Crystal record: In5Ga3P4As4 (Cm)

This crystal was built from In2PAs (Pmc21; itself made from InP by substitution) by replacing 37.5% of the In by Ga in an ordered pattern.

The geometry is from HSE06 (VASP, 450 eV cutoff) under symmetry constraints. Values from r2SCAN (VASP) follow a separate relaxation.

Computing times, on virtual CPUs of a shared Intel Xeon server
Method | k-points | One run
HSE06 (VASP) | 2×2×2 | 6.5 min on 16 CPUs
r2SCAN (VASP) | 4×4×4 | 3.1 min on 8 CPUs
LAK (VASP) | 4×4×4 | 9.2 min on 4 CPUs
LMBJ (VASP) | 4×4×4 | 5.3 min on 4 CPUs
B3LYP (VASP) | 2×2×2 | 3.7 min on 16 CPUs
G0W0@r2SCAN (VASP) | 2×2×2 | 68 min on 16 CPUs
evGW0@r2SCAN (VASP) | 2×2×2 | 24 min on 16 CPUs
One run is the wall time to compute the 16-atom cell from scratch, at fixed geometry with those k-points, plus any analysis of its bands, orbitals and charges, which differs between methods. Semilocal runs correct the energies, forces and stresses of HSE06 (VASP) for a coarse k-mesh, and a single run's time leaves them out.

The formation energy's elemental references include orthorhombic P. The HSE06 k-mesh is coarse, which can put its gap about 0.05 eV off.

data_In5Ga3P4As4
_symmetry_space_group_name_H-M 'Cm'
_symmetry_Int_Tables_number 8
_cell_length_a 13.59
_cell_length_b 8.217
_cell_length_c 9.87
_cell_angle_alpha 90
_cell_angle_beta 133.49
_cell_angle_gamma 90
loop_
_atom_site_label
_atom_site_fract_x
_atom_site_fract_y
_atom_site_fract_z
P1 0.396 0.2517 0.6779
P2 0.473 0.2603 0.3298
As1 0.7394 0 0.8451
As2 0.2414 0 0.8326
As3 0.6468 0 0.1544
As4 0.1363 0 0.151
Ga1 0.9136 0 0.8286
Ga2 0.4212 0 0.8291
In1 0.0789 0.248 0.6655
In2 0.1652 0.2501 0.3374
Ga3 0.8385 0 0.1705
In3 0.3366 0 0.1676

Method | Band gap (eV) | Formation energy (eV/atom) | Volume per atom (Å³)
HSE06 | 1.04 | −0.366 | 24.99
r2SCAN | 0.67 | −0.384 | 24.85

In HSE06 the gap is direct in this ordered cell; the valence edge is mainly As p and P p; the conduction edge is mainly Ga s, P s and In s. The self-consistent evGW0@r2SCAN in the program VASP gives a band gap of 1.06 eV. PBEsol in the program VASP disagrees on the band gap, giving 0.22 eV. The machine-learned potential MACE-MPA-0+D3(BJ) disagrees on the formation energy, giving −0.231 eV/atom. The tight-binding model GFN1-xTB has no result, as it failed a test of convergence.

At 0 K, the machine-learned potential MACE-MPA-0+D3(BJ) finds no imaginary vibration at the zone centre. Its HSE06 energy of mixing from In2PAs and Ga2PAs in the Pmc21 structure is +25 meV/atom.